Relaxed structures: TaNb3Co8

One point defect at a time was put into TaNb3Co8: Co vacancy (site 1 of 4); Nb vacancy (next to 12 Co and 4 Nb); Co-on-Nb antisite (next to 12 Co and 4 Nb). The perfect cell has 36 atoms. Its lattice was held, and the atoms relaxed.

TaNb3Co8 (P3m1), spin-polarized, relaxed in r2SCAN:
{"group": "P3m1", "cell": {"a": 4.788, "c": 7.885}, "sites": [["Co", "1a", 0, 0, 0.0001], ["Co", "1a", 0, 0, 0.4999], ["Co", "3d", 0.1693, 0.3387, 0.2493], ["Co", "3d", 0.3384, 0.1692, 0.7507], ["Nb", "1b", "1/3", "2/3", 0.5593], ["Nb", "1c", "2/3", "1/3", 0.0604], ["Nb", "1c", "2/3", "1/3", 0.441], ["Ta", "1b", "1/3", "2/3", 0.9393]]}

TaNb3Co8 (P3m1), spin-polarized, relaxed in PBEsol:
{"group": "P3m1", "cell": {"a": 4.709, "c": 7.653}, "sites": [["Co", "1a", 0, 0, 0.4995], ["Co", "1a", 0, 0, 0.9995], ["Co", "3d", 0.1681, 0.3361, 0.7506], ["Co", "3d", 0.3365, 0.1682, 0.2493], ["Nb", "1b", "1/3", "2/3", 0.0664], ["Nb", "1b", "1/3", "2/3", 0.4354], ["Nb", "1c", "2/3", "1/3", 0.5648], ["Ta", "1c", "2/3", "1/3", 0.9349]]}

A neutral Co vacancy (site 1 of 4) in TaNb3Co8 (P3m1), 36-atom cell, spin-polarized, relaxed in r2SCAN:
{"group": "P31m", "cell": {"a": 8.292, "c": 7.885}, "sites": [["Co", "1a", 0, 0, 0.9999], ["Co", "2b", "1/3", "2/3", 0.0001], ["Co", "2b", "1/3", "2/3", 0.5002], ["Co", "3c", 0, 0.1665, 0.7438], ["Co", "3c", 0, 0.8333, 0.2561], ["Co", "6d", 0.1633, 0.4973, 0.7507], ["Co", "6d", 0.1634, 0.6657, 0.2494], ["Nb", "3c", 0, 0.3313, 0.4384], ["Nb", "3c", 0, 0.6663, 0.5611], ["Nb", "3c", 0, 0.6695, 0.9386], ["Ta", "3c", 0, 0.3331, 0.0615]]}

A neutral Co vacancy (site 1 of 4) in TaNb3Co8 (P3m1), 36-atom cell, spin-polarized, relaxed in PBEsol:
{"group": "P31m", "cell": {"a": 8.155, "c": 7.653}, "sites": [["Co", "1a", 0, 0, 0.9997], ["Co", "2b", "1/3", "2/3", 0.4996], ["Co", "2b", "1/3", "2/3", 0.9995], ["Co", "3c", 0, 0.1643, 0.7421], ["Co", "3c", 0, 0.8353, 0.2562], ["Co", "6d", 0.1654, 0.6681, 0.2499], ["Co", "6d", 0.1657, 0.497, 0.7507], ["Nb", "3c", 0, 0.3323, 0.4337], ["Nb", "3c", 0, 0.3364, 0.0607], ["Nb", "3c", 0, 0.6629, 0.566], ["Ta", "3c", 0, 0.6681, 0.941]]}

A neutral Nb vacancy (next to 12 Co and 4 Nb) in TaNb3Co8 (P3m1), 36-atom cell, spin-polarized, relaxed in r2SCAN:
{"group": "P31m", "cell": {"a": 8.292, "c": 7.885}, "sites": [["Co", "3c", 0, 0.1634, 0.2459], ["Co", "3c", 0, 0.3362, 0.0011], ["Co", "3c", 0, 0.3387, 0.5018], ["Co", "3c", 0, 0.5058, 0.7508], ["Co", "6d", 0.1655, 0.8327, 0.75], ["Co", "6d", 0.1671, 0.505, 0.2513], ["Nb", "1a", 0, 0, 0.9133], ["Nb", "2b", "1/3", "2/3", 0.5547], ["Nb", "2b", "1/3", "2/3", 0.942], ["Nb", "3c", 0, 0.6934, 0.4449], ["Ta", "3c", 0, 0.6713, 0.0626]]}

A neutral Nb vacancy (next to 12 Co and 4 Nb) in TaNb3Co8 (P3m1), 36-atom cell, spin-polarized, relaxed in PBEsol:
{"group": "P31m", "cell": {"a": 8.155, "c": 7.653}, "sites": [["Co", "3c", 0, 0.4974, 0.2487], ["Co", "3c", 0, 0.6588, 0.499], ["Co", "3c", 0, 0.6653, 0.9985], ["Co", "3c", 0, 0.8354, 0.7573], ["Co", "6d", 0.1678, 0.3379, 0.2476], ["Co", "6d", 0.1679, 0.6643, 0.7489], ["Nb", "1a", 0, 0, 0.1005], ["Nb", "2b", "1/3", "2/3", 0.0723], ["Nb", "2b", "1/3", "2/3", 0.4458], ["Nb", "3c", 0, 0.2973, 0.5512], ["Ta", "3c", 0, 0.3345, 0.9281]]}

A neutral Co-on-Nb antisite (next to 12 Co and 4 Nb) in TaNb3Co8 (P3m1), 36-atom cell, spin-polarized, relaxed in r2SCAN:
{"group": "P31m", "cell": {"a": 8.292, "c": 7.885}, "sites": [["Co", "1a", 0, 0, 0.5612], ["Co", "3c", 0, 0.1631, 0.249], ["Co", "3c", 0, 0.3325, 0.5009], ["Co", "3c", 0, 0.3345, 0.0005], ["Co", "3c", 0, 0.5037, 0.7496], ["Co", "6d", 0.1634, 0.8322, 0.7499], ["Co", "6d", 0.168, 0.5041, 0.2505], ["Nb", "1a", 0, 0, 0.9216], ["Nb", "2b", "1/3", "2/3", 0.5557], ["Nb", "2b", "1/3", "2/3", 0.94], ["Nb", "3c", 0, 0.6838, 0.4451], ["Ta", "3c", 0, 0.6697, 0.0625]]}

A neutral Co-on-Nb antisite (next to 12 Co and 4 Nb) in TaNb3Co8 (P3m1), 36-atom cell, spin-polarized, relaxed in PBEsol:
{"group": "P31m", "cell": {"a": 8.155, "c": 7.653}, "sites": [["Co", "1a", 0, 0, 0.4362], ["Co", "3c", 0, 0.4985, 0.2473], ["Co", "3c", 0, 0.665, 0.4987], ["Co", "3c", 0, 0.6686, 0.998], ["Co", "3c", 0, 0.8362, 0.7517], ["Co", "6d", 0.1649, 0.3339, 0.2495], ["Co", "6d", 0.1682, 0.6655, 0.7498], ["Nb", "1a", 0, 0, 0.0889], ["Nb", "2b", "1/3", "2/3", 0.0721], ["Nb", "2b", "1/3", "2/3", 0.4436], ["Nb", "3c", 0, 0.3109, 0.5559], ["Ta", "3c", 0, 0.335, 0.9309]]}
